Relaxed structures: TiTaNb2Ge2

In TiTaNb2Ge2, a fraction x of the Ti atoms was replaced by Zr. Every composition used one cell of 12 atoms with 2 of these sites, and the atoms and the lattice relaxed.

TiTaNb2Ge2 (P4mm), relaxed in r2SCAN+rVV10 (our DFT code):
{"group": "P4mm", "cell": {"a": 3.736, "c": 7.251}, "sites": [["Ge", "1a", 0, 0, 0.9127], ["Ge", "1b", 0.5, 0.5, 0.3571], ["Nb", "2c", 0, 0.5, 0.635], ["Ta", "1a", 0, 0, 0.2728], ["Ti", "1b", 0.5, 0.5, 0.9986]]}

TiTaNb2Ge2 (P4mm), relaxed in r2SCAN-L (VASP):
{"group": "P4mm", "cell": {"a": 3.758, "c": 7.263}, "sites": [["Ge", "1a", 0, 0, 0.3567], ["Ge", "1b", 0.5, 0.5, 0.9131], ["Nb", "2c", 0, 0.5, 0.6351], ["Ta", "1b", 0.5, 0.5, 0.2738], ["Ti", "1a", 0, 0, 0.9975]]}

TiTaNb2Ge2 (P4mm), relaxed in HSE06 (our DFT code):
{"group": "P4mm", "cell": {"a": 3.736, "c": 7.244}, "sites": [["Ge", "1a", 0, 0, 0.9112], ["Ge", "1b", 0.5, 0.5, 0.3586], ["Nb", "2c", 0, 0.5, 0.6354], ["Ta", "1a", 0, 0, 0.2712], ["Ti", "1b", 0.5, 0.5, 0.9995]]}

ZrTiTa2Nb4Ge4 (I4mm), relaxed in PBEsol (our DFT code):
{"group": "I4mm", "cell": {"a": 5.292, "c": 14.603}, "sites": [["Ge", "2a", 0, 0, 0.183], ["Ge", "2a", 0, 0, 0.6785], ["Ge", "4b", 0, 0.5, 0.4544], ["Nb", "8c", 0.2497, 0.2497, 0.8169], ["Ta", "4b", 0, 0.5, 0.1369], ["Ti", "2a", 0, 0, 0.4986], ["Zr", "2a", 0, 0, 0.0007]]}

ZrTiTa2Nb4Ge4 (I4mm), relaxed in r2SCAN+rVV10 (our DFT code):
{"group": "I4mm", "cell": {"a": 5.317, "c": 14.661}, "sites": [["Ge", "2a", 0, 0, 0.1829], ["Ge", "2a", 0, 0, 0.6785], ["Ge", "4b", 0, 0.5, 0.4545], ["Nb", "8c", 0.2497, 0.2497, 0.8169], ["Ta", "4b", 0, 0.5, 0.1367], ["Ti", "2a", 0, 0, 0.499], ["Zr", "2a", 0, 0, 0.0009]]}

ZrTiTa2Nb4Ge4 (I4mm), relaxed in r2SCAN-L (VASP):
{"group": "I4mm", "cell": {"a": 5.345, "c": 14.695}, "sites": [["Ge", "2a", 0, 0, 0.183], ["Ge", "2a", 0, 0, 0.6783], ["Ge", "4b", 0, 0.5, 0.4546], ["Nb", "8c", 0.2497, 0.2497, 0.8169], ["Ta", "4b", 0, 0.5, 0.137], ["Ti", "2a", 0, 0, 0.4985], ["Zr", "2a", 0, 0, 0.0007]]}

ZrTiTa2Nb4Ge4 (I4mm), relaxed in HSE06 (our DFT code):
{"group": "I4mm", "cell": {"a": 5.316, "c": 14.654}, "sites": [["Ge", "2a", 0, 0, 0.1834], ["Ge", "2a", 0, 0, 0.6793], ["Ge", "4b", 0, 0.5, 0.4538], ["Nb", "8c", 0.2497, 0.2497, 0.817], ["Ta", "4b", 0, 0.5, 0.136], ["Ti", "2a", 0, 0, 0.4996], ["Zr", "2a", 0, 0, 0.0012]]}

ZrTaNb2Ge2 (P4mm), relaxed in PBEsol (our DFT code):
{"group": "P4mm", "cell": {"a": 3.764, "c": 7.37}, "sites": [["Ge", "1a", 0, 0, 0.3655], ["Ge", "1b", 0.5, 0.5, 0.9053], ["Nb", "2c", 0, 0.5, 0.6327], ["Ta", "1b", 0.5, 0.5, 0.2743], ["Zr", "1a", 0, 0, 0.0007]]}

ZrTaNb2Ge2 (P4mm), relaxed in r2SCAN+rVV10 (our DFT code):
{"group": "P4mm", "cell": {"a": 3.782, "c": 7.405}, "sites": [["Ge", "1a", 0, 0, 0.3655], ["Ge", "1b", 0.5, 0.5, 0.9052], ["Nb", "2c", 0, 0.5, 0.6326], ["Ta", "1b", 0.5, 0.5, 0.2741], ["Zr", "1a", 0, 0, 0.0014]]}

ZrTaNb2Ge2 (P4mm), relaxed in HSE06 (our DFT code):
{"group": "P4mm", "cell": {"a": 3.781, "c": 7.401}, "sites": [["Ge", "1a", 0, 0, 0.9038], ["Ge", "1b", 0.5, 0.5, 0.3665], ["Nb", "2c", 0, 0.5, 0.6328], ["Ta", "1a", 0, 0, 0.2732], ["Zr", "1b", 0.5, 0.5, 0.002]]}
